Relaxed structures: InGa2Al3N6

One point defect at a time was put into InGa2Al3N6: Ga-on-Al antisite (site 1 of 3); Ga vacancy (site 1 of 2). The perfect cell has 36 atoms. Its lattice was held, and the atoms relaxed.

A neutral Ga-on-Al antisite (site 1 of 3) in InGa2Al3N6 (Cm), 36-atom cell, relaxed in PBE (VASP):
36
Lattice="-1.9932 0 7.3944 -5.9581 -4.8331 -0.0188 5.9581 -4.8331 0.0188" pbc="T T T"
In 3.181 -6.45 0.436
In -2.784 -4.833 0.417
In 3.181 -3.217 0.436
Al 0.422 -8.055 0.821
Al 0.411 -4.833 0.833
Al 0.422 -1.611 0.821
N 0.347 -6.446 1.929
N -5.606 -4.833 1.906
N 0.347 -3.22 1.929
N -2.48 -8.054 2.537
N -2.483 -4.833 2.544
N -2.48 -1.612 2.537
Ga -1.413 -6.448 2.911
Ga 4.548 -4.833 2.934
Ga -1.413 -3.218 2.911
Al 1.722 -6.45 3.337
Al -4.246 -4.833 3.328
Al 1.722 -3.216 3.337
N -4.375 -6.445 4.392
N 1.637 -4.833 4.384
N -4.375 -3.221 4.392
N -1.065 -6.485 4.811
N -6.988 -4.833 4.799
N -1.065 -3.181 4.811
Al -0.131 -8.063 5.319
Ga -0.128 -4.833 5.317
Al -0.131 -1.603 5.319
Ga -2.832 -6.448 5.696
Ga 3.149 -4.833 5.712
Ga -2.832 -3.218 5.696
N -2.878 -8.058 6.833
N -2.879 -4.833 6.832
N -2.878 -1.608 6.833
N -0.007 -8.055 7.184
N -0.004 -4.833 7.237
N -0.007 -1.611 7.184

A neutral Ga vacancy (site 1 of 2) in InGa2Al3N6 (Cm), 36-atom cell, spin-polarized, relaxed in PBE (VASP):
35
Lattice="-1.9932 0 7.3944 -5.9581 -4.8331 -0.0188 5.9581 -4.8331 0.0188" pbc="T T T"
In -2.822 -4.833 0.439
In 3.207 -6.413 0.452
In 3.207 -3.253 0.452
Al 0.437 -8.034 0.801
Al 0.405 -4.833 0.827
Al 0.437 -1.632 0.801
N -5.35 -4.833 1.783
N 0.336 -6.443 1.924
N 0.336 -3.223 1.924
N -2.596 -7.879 2.519
N -2.596 -1.787 2.519
N -2.459 -4.833 2.561
Ga -1.388 -6.448 2.932
Ga -1.388 -3.218 2.932
Al -4.228 -4.833 3.341
Al 1.676 -6.45 3.358
Al 1.676 -3.216 3.358
N -4.381 -6.44 4.403
N 1.571 -4.833 4.41
N -4.381 -3.227 4.403
N -1.04 -6.433 4.832
N -1.04 -3.234 4.832
N -6.98 -4.833 4.915
Al -0.133 -8.038 5.295
Al -0.141 -4.833 5.336
Al -0.133 -1.628 5.295
Ga -2.837 -6.442 5.7
Ga 3.133 -4.833 5.666
Ga -2.837 -3.224 5.7
N -2.872 -8.062 6.821
N -2.9 -4.833 6.843
N -2.872 -1.604 6.821
N 0.013 -8.022 7.162
N -0.015 -4.833 7.199
N 0.013 -1.644 7.162
